Relaxed structures: MgZn7O8

One point defect at a time was put into MgZn7O8: O vacancy (site 1 of 4); Zn vacancy (site 2 of 4); Zn vacancy (site 4 of 4). The perfect cell has 32 atoms. Its lattice was held, and the atoms relaxed.

MgZn7O8 (C2), relaxed in r2SCAN+D3(BJ)-ATM:
{"group": "C2", "cell": {"a": 10.156, "b": 4.543, "c": 9.084, "beta": 116.57}, "sites": [["Mg", "2b", 0, 0.4991, 0.5], ["O", "4c", 0.124, 0.7486, 0.6864], ["O", "4c", 0.1245, 0.2505, 0.438], ["O", "4c", 0.1248, 0.2507, 0.9372], ["O", "4c", 0.1254, 0.7501, 0.1876], ["Zn", "2a", 0, 0.5009, 0], ["Zn", "4c", 0.0002, 0, 0.25], ["Zn", "4c", 0.25, 0.5022, 0.875], ["Zn", "4c", 0.25, 0.9978, 0.625]]}

A neutral O vacancy (site 1 of 4) in MgZn7O8 (C2), 32-atom cell, relaxed in r2SCAN:
31
Lattice="5.0899 -2.2767 0 1.018 2.2767 8.1442 -5.0899 -6.8301 0" pbc="T T T"
O -1.534 -8.012 0.473
O -1.517 -3.349 0.491
Zn 2.004 -4.417 0.843
Zn -3.04 -6.837 1.011
O 0.537 -5.635 1.481
O 0.541 -1.197 1.503
Zn -1.017 -4.508 2.025
Zn 4.097 -2.322 2.002
O -2.524 -5.693 2.543
O 2.536 -3.44 2.502
Zn 1.027 -6.808 3.013
Zn 1.025 -2.299 3.091
O 4.592 -1.146 3.529
O -0.532 -3.41 3.604
Mg 3.021 -4.538 4.076
Mg 3.069 -0.009 4.071
O 1.515 -5.702 4.59
O 1.548 -1.142 4.624
Zn -0.014 -4.566 5.142
Zn -0.006 -0.004 5.085
O -1.538 -5.747 5.648
O 3.509 -3.368 5.603
Zn -3.082 -4.576 6.126
Zn 2.079 -2.144 6.278
O 0.529 -3.361 6.628
O 0.484 1.101 6.665
Zn -1.03 -2.239 7.124
Zn 3.934 -0.139 7.186
O -2.542 -3.411 7.633
Zn 1.004 -4.556 8.135
Zn 1.178 -0.121 8.094

A neutral O vacancy (site 1 of 4) in MgZn7O8 (C2), 32-atom cell, relaxed in PBEsol:
31
Lattice="5.0868 -2.2754 -0.0001 1.0172 2.2754 8.1392 -5.0868 -6.8262 0.0001" pbc="T T T"
O -1.533 -8.008 0.473
O -1.516 -3.343 0.491
Zn 2.001 -4.41 0.835
Zn -3.038 -6.833 1.008
O 0.538 -5.629 1.477
O 0.542 -1.199 1.5
Zn -1.015 -4.504 2.021
Zn 4.096 -2.323 1.998
O -2.522 -5.686 2.535
O 2.533 -3.435 2.493
Zn 1.027 -6.804 3.009
Zn 1.025 -2.299 3.088
O 4.595 -1.151 3.524
O -0.527 -3.413 3.602
Mg 3.018 -4.535 4.074
Mg 3.067 -0.01 4.068
O 1.508 -5.704 4.589
O 1.542 -1.146 4.625
Zn -0.014 -4.564 5.141
Zn -0.006 -0.004 5.085
O 3.504 -3.36 5.606
O -1.537 -5.743 5.652
Zn -3.082 -4.575 6.124
Zn 2.076 -2.138 6.281
O 0.528 -3.357 6.626
O 0.483 1.099 6.664
Zn -1.03 -2.235 7.121
Zn 3.928 -0.141 7.184
O -2.541 -3.408 7.628
Zn 1.003 -4.553 8.13
Zn 1.181 -0.124 8.087

A neutral O vacancy (site 1 of 4) in MgZn7O8 (C2), 32-atom cell, relaxed in r2SCAN+D3(BJ)-ATM:
31
Lattice="5.0782 -2.2715 0 1.0156 2.2715 8.1253 -5.0782 -6.8144 0" pbc="T T T"
O -1.531 -7.996 0.47
O -1.513 -3.338 0.489
Zn 1.999 -4.402 0.834
Zn -3.032 -6.822 1.008
O 0.537 -5.619 1.475
O 0.541 -1.198 1.499
Zn -1.015 -4.496 2.02
Zn 4.088 -2.319 1.996
O -2.517 -5.68 2.537
O 2.529 -3.434 2.495
Zn 1.025 -6.79 3.004
Zn 1.024 -2.295 3.086
O 4.582 -1.143 3.518
O -0.532 -3.402 3.598
Mg 3.012 -4.527 4.067
Mg 3.063 -0.009 4.061
O 1.51 -5.689 4.58
O 1.545 -1.139 4.616
Zn -0.015 -4.555 5.132
Zn -0.006 -0.003 5.073
O -1.535 -5.736 5.637
O 3.498 -3.358 5.59
Zn -3.077 -4.567 6.112
Zn 2.076 -2.133 6.27
O 0.53 -3.35 6.613
O 0.481 1.097 6.652
Zn -1.028 -2.232 7.107
Zn 3.918 -0.145 7.172
O -2.536 -3.403 7.616
Zn 1 -4.546 8.116
Zn 1.182 -0.126 8.073

A neutral Zn vacancy (site 2 of 4) in MgZn7O8 (C2), 32-atom cell, spin-polarized, relaxed in r2SCAN:
31
Lattice="5.0899 -2.2767 0 1.018 2.2767 8.1442 -5.0899 -6.8301 0" pbc="T T T"
O -1.534 -3.41 0.531
O -1.481 -7.848 0.654
Zn -3.061 -6.833 0.988
Zn 2.044 -4.53 1.023
O 0.521 -5.696 1.542
O 0.508 -1.138 1.523
Zn -1.024 -4.572 2.046
Zn 4.069 -2.273 2.015
O -2.558 -5.702 2.54
O 2.565 -3.428 2.56
Zn 1.027 -2.292 3.034
Zn 1.015 -6.845 3.074
O -0.501 -3.406 3.542
O 4.585 -1.158 3.581
Mg -2.027 -2.291 4.079
Mg 3.056 -0.018 4.081
O 1.515 -5.668 4.577
O 1.532 -1.166 4.564
Zn -0.016 -4.56 5.102
Zn 0.011 -0.014 5.103
O -1.595 -5.544 5.426
O 3.566 -3.427 5.595
Zn -3.06 -4.551 6.114
Zn 2.059 -2.264 6.107
O 0.51 -3.407 6.608
O 0.652 1.038 6.578
Zn -1.008 -2.263 7.139
O -2.551 -3.388 7.628
O 2.39 -1.263 7.695
Zn 1 -4.548 8.136
Zn 1.026 0.003 8.14

A neutral Zn vacancy (site 2 of 4) in MgZn7O8 (C2), 32-atom cell, spin-polarized, relaxed in PBEsol:
31
Lattice="5.0868 -2.2754 -0.0001 1.0172 2.2754 8.1392 -5.0868 -6.8262 0.0001" pbc="T T T"
O -1.533 -3.408 0.53
O -1.479 -7.842 0.655
Zn -3.055 -6.831 0.985
Zn 2.04 -4.526 1.017
O 0.523 -5.695 1.545
O 0.51 -1.138 1.516
Zn -1.022 -4.572 2.041
Zn 4.07 -2.268 2.008
O -2.558 -5.693 2.534
O 2.566 -3.422 2.55
Zn 1.03 -2.288 3.027
Zn 1.013 -6.843 3.075
O -0.492 -3.405 3.531
O 4.589 -1.168 3.582
Mg -2.025 -2.291 4.076
Mg 3.056 -0.018 4.081
O 1.507 -5.667 4.577
O 1.529 -1.175 4.563
Zn -0.017 -4.555 5.096
Zn 0.017 -0.011 5.115
O -1.595 -5.525 5.419
O 3.564 -3.424 5.599
Zn -3.071 -4.558 6.113
Zn 2.059 -2.261 6.113
O 0.507 -3.409 6.607
O 0.636 1.045 6.58
Zn -1.008 -2.264 7.136
O -2.552 -3.386 7.624
O 2.391 -1.26 7.691
Zn 0.997 -4.547 8.137
Zn 1.026 0.004 8.12

A neutral Zn vacancy (site 2 of 4) in MgZn7O8 (C2), 32-atom cell, spin-polarized, relaxed in r2SCAN+D3(BJ)-ATM:
31
Lattice="5.0782 -2.2715 0 1.0156 2.2715 8.1253 -5.0782 -6.8144 0" pbc="T T T"
O -1.528 -3.401 0.529
O -1.48 -7.838 0.64
Zn -3.052 -6.821 0.984
Zn 2.04 -4.516 1.017
O 0.522 -5.683 1.535
O 0.508 -1.136 1.521
Zn -1.021 -4.563 2.041
Zn 4.058 -2.268 2.007
O -2.55 -5.691 2.534
O 2.559 -3.422 2.555
Zn 1.024 -2.287 3.03
Zn 1.013 -6.83 3.064
O -0.5 -3.402 3.537
O 4.572 -1.155 3.569
Mg -2.022 -2.287 4.07
Mg 3.049 -0.017 4.074
O 1.513 -5.658 4.567
O 1.526 -1.16 4.554
Zn -0.017 -4.554 5.093
Zn 0.008 -0.01 5.092
O -1.59 -5.54 5.427
O 3.556 -3.419 5.581
Zn -3.055 -4.543 6.102
Zn 2.057 -2.255 6.094
O 0.512 -3.397 6.592
O 0.636 1.045 6.567
Zn -1.005 -2.257 7.122
O -2.544 -3.38 7.611
O 2.394 -1.248 7.673
Zn 0.997 -4.539 8.116
Zn 1.024 0.007 8.118

A neutral Zn vacancy (site 4 of 4) in MgZn7O8 (C2), 32-atom cell, spin-polarized, relaxed in r2SCAN:
31
Lattice="5.0899 -2.2767 0 1.018 2.2767 8.1442 -5.0899 -6.8301 0" pbc="T T T"
Zn 0.009 -6.834 0.023
Zn 0.013 -2.283 0.002
O -1.519 -7.985 0.488
O -1.533 -3.391 0.508
Zn -3.041 -6.825 1.037
Zn 2.033 -4.537 1.013
O 0.469 -5.562 1.354
O 0.522 -1.142 1.52
Zn -1.002 -4.555 2.038
Zn 4.097 -2.255 2.035
O -2.358 -5.8 2.481
O 2.551 -3.412 2.521
Zn 1.032 -2.277 3.058
O -0.51 -3.399 3.553
O 4.405 -1.294 3.641
Mg 3.053 -4.549 4.048
Mg 3.038 0.006 4.093
O 1.513 -1.146 4.599
O 1.57 -5.565 4.744
Zn -0.008 -4.568 5.067
Zn -0.003 -0.007 5.106
O -1.543 -5.681 5.603
O 3.554 -3.432 5.615
Zn -3.068 -4.54 6.093
Zn 2.018 -2.299 6.112
O 0.478 -3.421 6.621
O 0.516 1.129 6.629
Zn -1.031 -2.274 7.146
Zn 4.082 0.008 7.102
O 2.557 -1.126 7.605
O -2.552 -3.424 7.656

A neutral Zn vacancy (site 4 of 4) in MgZn7O8 (C2), 32-atom cell, spin-polarized, relaxed in PBEsol:
31
Lattice="5.0868 -2.2754 -0.0001 1.0172 2.2754 8.1392 -5.0868 -6.8262 0.0001" pbc="T T T"
Zn 0.01 -6.827 0.023
Zn 0.016 -2.282 0.001
O -1.514 -7.982 0.488
O -1.526 -3.387 0.507
Zn -3.034 -6.816 1.046
Zn 2.035 -4.533 1.005
O 0.476 -5.552 1.345
O 0.523 -1.142 1.517
Zn -1.003 -4.564 2.036
Zn 4.099 -2.25 2.041
O -2.367 -5.787 2.479
O 2.548 -3.41 2.51
Zn 1.032 -2.279 3.054
O -0.504 -3.404 3.547
O 4.403 -1.297 3.64
Mg 3.048 -4.551 4.047
Mg 3.035 0.008 4.083
O 1.503 -1.151 4.598
O 1.564 -5.567 4.744
Zn -0.005 -4.568 5.064
Zn -0.01 -0.007 5.098
O -1.543 -5.673 5.607
O 3.548 -3.43 5.623
Zn -3.068 -4.534 6.088
Zn 2.014 -2.299 6.106
O 0.474 -3.416 6.619
O 0.516 1.127 6.625
Zn -1.033 -2.274 7.146
Zn 4.084 0.011 7.098
O 2.557 -1.121 7.595
O -2.551 -3.425 7.657

A neutral Zn vacancy (site 4 of 4) in MgZn7O8 (C2), 32-atom cell, spin-polarized, relaxed in r2SCAN+D3(BJ)-ATM:
31
Lattice="5.0782 -2.2715 0 1.0156 2.2715 8.1253 -5.0782 -6.8144 0" pbc="T T T"
Zn 0.009 -6.818 0.026
Zn 0.013 -2.28 0.002
O -1.519 -7.964 0.488
O -1.528 -3.387 0.506
Zn -3.036 -6.805 1.035
Zn 2.028 -4.532 1.014
O 0.47 -5.557 1.365
O 0.52 -1.139 1.515
Zn -1.001 -4.547 2.037
Zn 4.09 -2.245 2.031
O -2.365 -5.778 2.479
O 2.548 -3.402 2.514
Zn 1.031 -2.271 3.051
O -0.507 -3.39 3.545
O 4.404 -1.28 3.63
Mg 3.045 -4.541 4.037
Mg 3.032 0.01 4.081
O 1.512 -1.142 4.588
O 1.564 -5.559 4.722
Zn -0.007 -4.56 5.054
Zn -0.002 -0.005 5.09
O -1.54 -5.668 5.592
O 3.547 -3.424 5.599
Zn -3.064 -4.531 6.075
Zn 2.015 -2.295 6.097
O 0.478 -3.415 6.606
O 0.514 1.125 6.615
Zn -1.028 -2.27 7.127
Zn 4.071 0.007 7.088
O -2.548 -3.417 7.634
O 2.551 -1.127 7.59
